Monoclinic Zr2IClBr4 from first principles

This crystal was modelled from ZrIBr2 (Ama2) by replacing 50% of the I by Cl in an ordered pattern.

Method
Structure relaxed by r2SCAN+D3(BJ) in our DFT code. Relaxed separately: the hybrid HSE06+D3(BJ) (our DFT code) and rVV10 (our DFT code).

Computing times, on virtual CPUs of a shared AMD EPYC server
Method | k-points | One run
r2SCAN+D3(BJ) (our DFT code) | 6×7×7 | 2.9 min on 1 CPU
rVV10 (our DFT code) | 6×7×7 | 1.9 min on 1 CPU
OFR2 (VASP) | 6×7×7 | not given
r2SCAN+rVV10 (VASP) | 6×7×7 | not given
HSE06+D3(BJ) (our DFT code) | 5×6×6 | 1.7 min on 6 CPUs
sX-LDA (VASP) | 4×4×4 | not given
One run is the wall time to compute the 8-atom cell from scratch, at fixed geometry with those k-points, plus any analysis of its bands, orbitals and charges, which differs between methods.

Spin-orbit coupling is left out of the properties listed below, though the crystal holds I. The formation energy's elemental references include the Br2 molecule and the I2 molecule. HSE06+D3(BJ) (our DFT code): In tests on layered crystals, this functional made a layer's own lattice about 1% too small, and put the layers about 3% too close.

Structure
{"space_group": "Pm (No. 6)", "abc_angstrom": [6.769, 6.274, 6.87], "angles": [90, 117.64, 90], "sites": [["Br", "1b", 0.6913, 0.5, 0.6926], ["Br", "1a", 0.6756, 0, 0.9976], ["Br", "1b", 0.9839, 0.5, 0.3075], ["Br", "1a", 0.0142, 0, 0.6824], ["Zr", "2c", 0.0031, 0.2395, 0.0004], ["Cl", "1b", 0.2887, 0.5, 0.9839], ["I", "1a", 0.3537, 0, 0.3419]]}

Properties
Property | Method and value
Band gap (eV) | r2SCAN+D3(BJ) gives 0.33, HSE06+D3(BJ) gives 0.64, rVV10 gives 0.00
Formation energy (eV/atom) | r2SCAN+D3(BJ) gives −1.782, HSE06+D3(BJ) gives −1.739, rVV10 gives −1.649
Volume per atom (Å³) | r2SCAN+D3(BJ) gives 32.31, HSE06+D3(BJ) gives 30.24, rVV10 gives 31.59
Bulk modulus (GPa) | rVV10 gives 16

In r2SCAN+D3(BJ) the valence edge is mainly Zr d; the conduction edge is mainly Zr d.

Stability
At 0 K, r2SCAN+D3(BJ) finds no imaginary vibration at the zone centre. Its r2SCAN+D3(BJ) energy of mixing from ZrIBr2 and ZrClBr2 in the Ama2 structure is −6 meV/atom.